Trigonal Sn3STe5 from first principles

This crystal was derived from Hf3STe5 (P3m1; itself made from HfTe2 by substitution) by replacing Hf by Sn.

We optimised the atoms and lattice with plane-wave rev-vdW-DF2 in VASP, keeping the symmetry. We then ran the hybrid HSE06+D3(BJ) (VASP) on the result.

Computing times, on virtual CPUs of a shared AMD EPYC server
Method | k-points | One run
rev-vdW-DF2 (VASP) | 10×10×2 | 3.1 min on 12 CPUs
v2-sregTM (VASP) | 10×10×2 | 7.4 min on 1 CPU
HSE06+D3(BJ) (VASP) | 10×10×2 | 25 min on 16 CPUs
One run is the wall time to compute the 9-atom cell from scratch, at fixed geometry with those k-points, plus any analysis of its bands, orbitals and charges, which differs between methods. HSE06+D3(BJ) (VASP) takes its exact exchange from every second k-point along each axis.

The cell's proportions changed by 29% as it relaxed. The formation energy's elemental references include the S8 molecule. HSE06+D3(BJ) tends to make a metal's bands too wide and its moments too large, so a GGA is often nearer to measurement. The density of states is a broadened average over interpolated bands, and can be 20% or more from the value at the Fermi level itself.

data_Sn3STe5
_symmetry_space_group_name_H-M 'P3m1'
_symmetry_Int_Tables_number 156
_cell_length_a 4.257
_cell_length_b 4.257
_cell_length_c 16.887
_cell_angle_alpha 90
_cell_angle_beta 90
_cell_angle_gamma 120
loop_
_atom_site_label
_atom_site_fract_x
_atom_site_fract_y
_atom_site_fract_z
S1 0.3333 0.6667 0.0988
Te1 0.6667 0.3333 0.2193
Te2 0.3333 0.6667 0.43
Te3 0.6667 0.3333 0.5607
Te4 0.3333 0.6667 0.7741
Te5 0.6667 0.3333 0.9106
Sn1 0 0 0.0169
Sn2 0 0 0.3208
Sn3 0 0 0.6688

Formation energy (eV/atom): rev-vdW-DF2 gives −0.150
Volume per atom (Å³): rev-vdW-DF2 gives 29.44
Density of states at E_F (states/eV per atom): rev-vdW-DF2 gives 0.58, HSE06+D3(BJ) gives 0.43

It has no band gap in rev-vdW-DF2, and the states at the Fermi level are mainly Te p. It has none in HSE06+D3(BJ) either. r2SCAN+D3(BJ) in the program VASP has no result, as it relaxes the crystal to another structure.